Orthorhombic Y2MoCrO7 from first principles

The starting structure is that of Y2TiSnO7 (Imma), with Sn replaced by Cr, and Ti replaced by Mo.

Method
VASP relaxed the atoms and the lattice in PBE+U, with PBE PAW potentials (O, Cr_pv, Y_sv, Mo_pv), a 520 eV cutoff, Gaussian smearing of 0.05 eV, U = 3.7 eV on Cr d, U = 4.38 eV on Mo d and 4×4×4 k-points along the computed cell's own vectors. r2SCAN was run once at that geometry, with no U, from the same starting spins. Its potential for Cr has the 3p shell in the core. The spins are collinear and spin–orbit coupling is left out, so no moment has an orbital part. An atom's moment is the part within a sphere round it, so the atoms' moments needn't add up to the cell's. In a test, such moments on V to Ni lay typically 0.2 to 0.4 μB from measured ordered moments. In a test, a search of spin orders like the one below ended with antiparallel spins for three in four known antiferromagnets, and with parallel ones for seven in eight ferromagnets.

Computing times, on virtual CPUs of a shared Intel Xeon server
Method | k-points | Work | Runs | Total CPU time
PBE+U (VASP) | 4×4×4 | 1 cell of 22 atoms, relaxed | 4 | 1.9 h
r2SCAN (VASP) | 4×4×4 | 1 cell of 22 atoms, fixed geometry | 1 | 45 min
A total includes any relaxation, mostly from another method's geometry, and further runs for band edges, spin states, other properties or references, whose cells and meshes can differ.

The PBE+U formation energy is against the pure elements, each relaxed by the same method but with no U on Cr or Mo. It includes the fitted corrections of Wang et al. (2021) that the Materials Project uses: −0.687 eV for each O, −1.999 eV for each Cr and −3.202 eV for each Mo. In a test on known compounds, such values lay typically 0.05 eV per atom from measured enthalpies, and over 0.18 in one case of ten. It doesn't show whether the crystal is stable against other compounds.

Structure
The crystal is orthorhombic (Imma). Its 22-atom cell in fractional coordinates:
a, b, c = 7.238, 7.238, 7.238 Å; α, β, γ = 120.33°, 119.5°, 90.15°
O 0.1228 0.3728 0.75
O 0.8772 0.6272 0.25
O 0.8373 0.0785 0.166
O 0.8373 0.6713 0.7588
O 0.8325 0.0825 0.75
O 0.4125 0.6713 0.334
O 0.4125 0.0785 0.7412
O 0.4079 0.6579 0.75
O 0.1627 0.9215 0.834
O 0.1627 0.3287 0.2412
O 0.1675 0.9175 0.25
O 0.5875 0.3287 0.666
O 0.5875 0.9215 0.2588
O 0.5921 0.3421 0.25
Cr 0.5 0.5 0.5
Cr 0.5 0 0
Y 0.5 0.5 0
Y 0 0.5 0.5
Y 0 0 0.5
Y 0 0.5 0
Mo 0 0 0
Mo 0.5 0 0.5

Spin moments in μB, in the same order of atoms:
PBE+U: 0.00 0.00 −0.02 −0.02 0.00 −0.02 −0.02 −0.03 −0.02 −0.02 0.00 −0.02 −0.02 −0.03 2.98 2.98 0.01 0.01 0.02 0.02 0.99 0.99
r2SCAN: 0.00 0.00 −0.01 −0.01 0.02 −0.01 −0.01 0.00 −0.01 −0.01 0.02 −0.01 −0.01 0.00 2.93 2.93 0.02 0.02 0.02 0.02 0.92 0.92

Results
Property | Method and value
Net spin moment of the 22-atom cell | PBE+U gives 8.00 μB, r2SCAN gives 8.00 μB
Formation energy | PBE+U gives −3.059 eV/atom
Volume | PBE+U gives 12.20 Å³ per atom

In PBE+U the state given has parallel spins, and a gap at the computed k-points. Its spins started with sizes of 4 μB on Cr and 1 μB on Mo. The crystal was first relaxed from a start with parallel spins, and two other patterns of signs were then tried at that geometry. The first state is the one given. The nearest other had antiparallel spins that don't cancel, with a net moment of 6.00 μB for this cell, and lay 15 meV per atom of Cr or Mo above it. An order that wasn't tried may lie lower. The relaxation kept the symmetry of the atoms and their starting spins. Any distortions of under 0.02 Å were then averaged out.